Relaxed structures: Pb4SSe3

In Pb4SSe3, one Se atom in 12 (site 1 of 2) was replaced by Te or I. All runs used one cell of 32 atoms, in which the atoms and the lattice relaxed.

Te substituting for Se (site 1 of 2) in Pb4SSe3 (Cmmm), 1 in 12, relaxed in r2SCAN:
{"group": "C2/m", "cell": {"a": 15.067, "b": 17.399, "c": 8.698, "beta": 125.24}, "sites": [["Pb", "4i", 0.2435, 0.5, 0.2492], ["Pb", "4i", 0.2494, 0, 0.2545], ["Pb", "8j", 0.003, 0.3756, 0.2553], ["Pb", "8j", 0.0039, 0.1287, 0.2463], ["Pb", "8j", 0.249, 0.2488, 0.7422], ["S", "8j", 0.2499, 0.1259, 0.4989], ["Se", "2a", 0, 0, 0], ["Se", "2b", 0, 0.5, 0], ["Se", "2d", 0, 0.5, 0.5], ["Se", "4g", 0, 0.2546, 0], ["Se", "4h", 0, 0.25, 0.5], ["Se", "8j", 0.2499, 0.3753, 0.9989], ["Te", "2c", 0, 0, 0.5]]}

Te substituting for Se (site 1 of 2) in Pb4SSe3 (Cmmm), 1 in 12, relaxed in PBEsol:
{"group": "C2/m", "cell": {"a": 14.885, "b": 17.181, "c": 8.592, "beta": 125.25}, "sites": [["Pb", "4i", 0.2437, 0.5, 0.7361], ["Pb", "4i", 0.2495, 0, 0.7433], ["Pb", "8j", 0.003, 0.3757, 0.2506], ["Pb", "8j", 0.0041, 0.1289, 0.2618], ["Pb", "8j", 0.2492, 0.249, 0.2554], ["S", "8j", 0.2499, 0.1253, 0.5009], ["Se", "2b", 0, 0.5, 0], ["Se", "2c", 0, 0, 0.5], ["Se", "2d", 0, 0.5, 0.5], ["Se", "4g", 0, 0.2499, 0], ["Se", "4h", 0, 0.2549, 0.5], ["Se", "8j", 0.2499, 0.125, 0.9991], ["Te", "2a", 0, 0, 0]]}

Te substituting for Se (site 1 of 2) in Pb4SSe3 (Cmmm), 1 in 12, relaxed in HSE06:
{"group": "C2/m", "cell": {"a": 15.052, "b": 17.381, "c": 8.689, "beta": 125.24}, "sites": [["Pb", "4i", 0.2437, 0.5, 0.738], ["Pb", "4i", 0.2494, 0, 0.7447], ["Pb", "8j", 0.0021, 0.3755, 0.2499], ["Pb", "8j", 0.0048, 0.1287, 0.2622], ["Pb", "8j", 0.249, 0.2488, 0.2559], ["S", "8j", 0.2492, 0.126, 0.5002], ["Se", "2b", 0, 0.5, 0], ["Se", "2c", 0, 0, 0.5], ["Se", "2d", 0, 0.5, 0.5], ["Se", "4g", 0, 0.2499, 0], ["Se", "4h", 0, 0.2545, 0.5], ["Se", "8j", 0.2495, 0.3754, 0.0003], ["Te", "2a", 0, 0, 0]]}

I substituting for Se (site 1 of 2) in Pb4SSe3 (Cmmm), 1 in 12, relaxed in r2SCAN (doubtful: the k-mesh, or the interpolation on it, may be too coarse):
{"group": "C2/m", "cell": {"a": 15.02, "b": 17.35, "c": 8.771, "beta": 124.69}, "sites": [["I", "2b", 0, 0.5, 0], ["Pb", "4i", 0.2353, 0, 0.7275], ["Pb", "4i", 0.2478, 0.5, 0.7438], ["Pb", "8j", 0.0016, 0.124, 0.7592], ["Pb", "8j", 0.0089, 0.3662, 0.2769], ["Pb", "8j", 0.2468, 0.2528, 0.2532], ["S", "8j", 0.2454, 0.3737, 0.4959], ["Se", "2a", 0, 0, 0], ["Se", "2c", 0, 0, 0.5], ["Se", "2d", 0, 0.5, 0.5], ["Se", "4g", 0, 0.2504, 0], ["Se", "4h", 0, 0.2448, 0.5], ["Se", "8j", 0.2468, 0.124, 0.9962]]}

I substituting for Se (site 1 of 2) in Pb4SSe3 (Cmmm), 1 in 12, relaxed in PBEsol (doubtful: the k-mesh, or the interpolation on it, may be too coarse):
{"group": "C2/m", "cell": {"a": 14.851, "b": 17.12, "c": 8.665, "beta": 124.92}, "sites": [["I", "2a", 0, 0, 0], ["Pb", "4i", 0.2365, 0.5, 0.7285], ["Pb", "4i", 0.2482, 0, 0.742], ["Pb", "8j", 0.0027, 0.3761, 0.2457], ["Pb", "8j", 0.0047, 0.1335, 0.2719], ["Pb", "8j", 0.2474, 0.2481, 0.2533], ["S", "8j", 0.2491, 0.1251, 0.4995], ["Se", "2b", 0, 0.5, 0], ["Se", "2c", 0, 0, 0.5], ["Se", "2d", 0, 0.5, 0.5], ["Se", "4g", 0, 0.2492, 0], ["Se", "4h", 0, 0.2562, 0.5], ["Se", "8j", 0.25, 0.3753, 0.0001]]}

I substituting for Se (site 1 of 2) in Pb4SSe3 (Cmmm), 1 in 12, relaxed in HSE06 (doubtful: the k-mesh, or the interpolation on it, may be too coarse):
{"group": "C2/m", "cell": {"a": 15.052, "b": 17.468, "c": 8.699, "beta": 124.88}, "sites": [["I", "2a", 0, 0, 0], ["Pb", "4i", 0.2353, 0.5, 0.7281], ["Pb", "4i", 0.2476, 0, 0.7438], ["Pb", "8j", 0.0027, 0.376, 0.7602], ["Pb", "8j", 0.01, 0.1337, 0.2782], ["Pb", "8j", 0.2466, 0.2471, 0.2534], ["S", "8j", 0.2447, 0.1267, 0.4955], ["Se", "2b", 0, 0.5, 0], ["Se", "2c", 0, 0, 0.5], ["Se", "2d", 0, 0.5, 0.5], ["Se", "4g", 0, 0.2496, 0], ["Se", "4h", 0, 0.2551, 0.5], ["Se", "8j", 0.2465, 0.3763, 0.9959]]}
